Relaxed structures: W5Mo2N7

Shear strain was applied to W5Mo2N7 between [0001] and [11-20]. The strain is the decrease of the right angle between them, in hundredths of a radian. Only the atoms relaxed in the strained cells.

W5Mo2N7 (P-6m2), relaxed in PBEsol (VASP):
{"group": "P-6m2", "cell": {"a": 2.848, "c": 20.063}, "sites": [["Mo", "2g", 0, 0, 0.2858], ["N", "1f", "2/3", "1/3", 0.5], ["N", "2i", "2/3", "1/3", 0.0714], ["N", "2i", "2/3", "1/3", 0.212], ["N", "2i", "2/3", "1/3", 0.3602], ["W", "1a", 0, 0, 0], ["W", "2g", 0, 0, 0.1433], ["W", "2g", 0, 0, 0.4285]]}

W5Mo2N7 (P-6m2), +1.5% shear strain between [0001] and [11-20], relaxed in PBEsol (VASP):
{"group": "C2", "cell": {"a": 2.848, "b": 4.933, "c": 20.063, "beta": 90.86}, "sites": [["Mo", "4c", 0.0008, 0.9997, 0.2858], ["N", "2b", 0, 0.6668, 0.5], ["N", "4c", 0.0017, 0.6667, 0.0714], ["N", "4c", 0.0047, 0.6668, 0.6398], ["N", "4c", 0.005, 0.6667, 0.212], ["W", "2a", 0, 0.9999, 0], ["W", "4c", 0.0025, 0.0001, 0.5715], ["W", "4c", 0.0031, 0, 0.1433]]}

W5Mo2N7 (P-6m2), +3% shear strain between [0001] and [11-20], relaxed in PBEsol (VASP):
{"group": "C2", "cell": {"a": 2.848, "b": 4.933, "c": 20.065, "beta": 91.72}, "sites": [["Mo", "4c", 0.0024, 0.9988, 0.2858], ["N", "2b", 0, 0.6674, 0.5], ["N", "4c", 0.0041, 0.6668, 0.0713], ["N", "4c", 0.0101, 0.6673, 0.6397], ["N", "4c", 0.0113, 0.6666, 0.2118], ["W", "2a", 0, 0.9997, 0], ["W", "4c", 0.0053, 0.0005, 0.5715], ["W", "4c", 0.0072, 0.9998, 0.1433]]}

W5Mo2N7 (P-6m2), +4.5% shear strain between [0001] and [11-20], relaxed in PBEsol (VASP):
{"group": "C2", "cell": {"a": 2.849, "b": 4.933, "c": 20.068, "beta": 92.58}, "sites": [["Mo", "4c", 0.0057, 0.9972, 0.2856], ["N", "2b", 0, 0.6687, 0.5], ["N", "4c", 0.0068, 0.6665, 0.0713], ["N", "4c", 0.0157, 0.6682, 0.6394], ["N", "4c", 0.0192, 0.6664, 0.2117], ["W", "2a", 0, 0.9993, 0], ["W", "4c", 0.0083, 0.0015, 0.5715], ["W", "4c", 0.0126, 0.9994, 0.1432]]}
